Mo2CuNiAl8 (P4/mmm)

This crystal was modelled from MoCuAl4 (I422; itself made from Al2Cu by substitution) by replacing 50% of the Cu by Ni in an ordered pattern.

The DFT code relaxed the cell in PBEsol, with the DFT code's soft PAW datasets, plane waves to 420 eV, Gaussian smearing of 0.1 eV. A copy was also relaxed with the machine-learned potential SevenNet-l3i5.

Computing times, on virtual CPUs of a shared Intel Xeon (Granite Rapids) server
Method | k-points | One run
PBEsol | 6×5×5 | 44 s on 1 CPU
r2SCAN | 6×5×5 | 54 s on 1 CPU
SevenNet-l3i5 | n/a | under 1 s on 1 CPU
One run is the wall time to compute the 12-atom cell from scratch, at fixed geometry with those k-points, plus any analysis of its bands, orbitals and charges, which differs between methods.

The density of states is a broadened average over interpolated bands, and can be 20% or more from the value at the Fermi level itself. The properties listed below are for a state with no moment on Ni.

data_Mo2CuNiAl8
_symmetry_space_group_name_H-M 'P4/mmm'
_symmetry_Int_Tables_number 123
_cell_length_a 6.104
_cell_length_b 6.104
_cell_length_c 5.519
_cell_angle_alpha 90
_cell_angle_beta 90
_cell_angle_gamma 90
loop_
_atom_site_label
_atom_site_fract_x
_atom_site_fract_y
_atom_site_fract_z
Al1 0.2469 0.2469 0.2535
Ni1 0 0 0.5
Cu1 0.5 0.5 0
Mo1 0 0 0
Mo2 0.5 0.5 0.5

Property | PBEsol | SevenNet-l3i5
Formation energy (eV/atom) | −0.228 | −0.238
Volume per atom (Å³) | 17.14 | 17.51
Bulk modulus (GPa) | 114 | 112
Density of states within 0.4 eV of E_F (states/eV per atom) | 0.20 | n/a
Shear modulus (GPa) | 69 | 45

It has no band gap in PBEsol. The force field EAM disagrees on the volume per atom, giving 19.97 Å³.

At 0 K, PBEsol finds no imaginary vibration at the zone centre. Its PBEsol energy of mixing from MoCuAl4 and MoNiAl4 in the I4/mmm structure is −15 meV/atom.